Crystal record: Tl2Co2Si2O7 (Ama2)

The starting structure is that of Na2Zn2Si2O7 (Ama2), with Zn replaced by Co, and Na replaced by Tl.

Method
VASP relaxed the atoms and the lattice in PBE+U, with PBE PAW potentials (O, Si, Co, Tl_d), a 520 eV cutoff, Gaussian smearing of 0.05 eV, U = 3.32 eV on Co d and 2×5×5 k-points along the computed cell's own vectors. r2SCAN was run once at that geometry, with no U, from the same starting spins. The spins are collinear and spin–orbit coupling is left out, so no moment has an orbital part. An atom's moment is the part within a sphere round it, so the atoms' moments needn't add up to the cell's. In a test, such moments on V to Ni lay typically 0.2 to 0.4 μB from measured ordered moments. In a test, a search of spin orders like the one below ended with antiparallel spins for three in four known antiferromagnets, and with parallel ones for seven in eight ferromagnets.

Computing times, on virtual CPUs of a shared server
Method | k-points | Work | Runs | Total CPU time
PBE+U (VASP) | 2×5×5 | 1 cell of 26 atoms, relaxed | 6 | 5.9 h
r2SCAN (VASP) | 2×5×5 | 1 cell of 26 atoms, fixed geometry | 1 | 1.7 h
A total includes any relaxation, mostly from another method's geometry, and further runs for band edges, spin states, other properties or references, whose cells and meshes can differ.

The PBE+U formation energy is against the pure elements, each relaxed by the same method but with no U on Co. It includes the fitted corrections of Wang et al. (2021) that the Materials Project uses: −0.687 eV for each O and −1.638 eV for each Co. In a test on known compounds, such values lay typically 0.05 eV per atom from measured enthalpies, and over 0.18 in one case of ten. It doesn't show whether the crystal is stable against other compounds.

Structure
The crystal is orthorhombic (Ama2). Its 26-atom cell in extended XYZ format, in Å:
26
Lattice="14.1448 0 0 0 5.1145 2.6659 0 -5.1145 2.6659" pbc="T T T"
O 5.351 0.281 3.232
O 8.794 -0.281 3.232
O 1.722 0.281 3.232
O 12.423 -0.281 3.232
O 6.174 -2.242 3.761
O 7.971 2.242 3.761
O 0.899 -2.242 3.761
O 13.246 2.242 3.761
O 5.151 -1.651 1.341
O 8.994 1.651 1.341
O 1.921 -1.651 1.341
O 12.224 1.651 1.341
O 10.609 1.66 3.511
O 3.536 -1.66 3.511
Si 5.073 -1.301 2.928
Si 9.072 1.301 2.928
Si 1.999 -1.301 2.928
Si 12.145 1.301 2.928
Co 6.038 2.074 2.965
Co 8.107 -2.074 2.965
Co 1.035 2.074 2.965
Co 13.11 -2.074 2.965
Tl 3.536 0.375 0.223
Tl 10.609 -0.375 0.223
Tl 7.072 0 0.196
Tl 0 0 0.196

Spin moments in μB, in the same order of atoms:
PBE+U: 0.04 −0.04 −0.04 0.04 0.00 0.00 0.00 0.00 0.05 −0.05 −0.05 0.05 0.00 0.00 0.01 −0.01 −0.01 0.01 2.70 −2.70 −2.70 2.70 0.00 0.00 0.00 0.00
r2SCAN: 0.06 −0.06 −0.06 0.06 0.00 0.00 0.00 0.00 0.06 −0.06 −0.06 0.06 0.00 0.00 0.01 −0.01 −0.01 0.01 2.65 −2.65 −2.65 2.65 0.00 0.00 0.00 0.00

Results
Net spin moment of the 26-atom cell: PBE+U gives 0.00 μB, r2SCAN gives 0.00 μB
Formation energy: PBE+U gives −2.118 eV/atom
Volume: PBE+U gives 14.84 Å³ per atom

In PBE+U the state given has antiparallel spins that cancel, and a gap at the computed k-points. Its spins started with sizes of 4 μB on Co. The crystal was first relaxed from a start with parallel spins, and two other patterns of signs were then tried at that geometry. The lower lay 5 meV per atom of Co below the first state, so it was relaxed in its turn and is the one given. The first had parallel spins, with a net moment of 12.00 μB for this cell. So small a difference leaves the true order open. The relaxation kept the symmetry of the atoms and their starting spins. Any distortions of under 0.02 Å were then averaged out.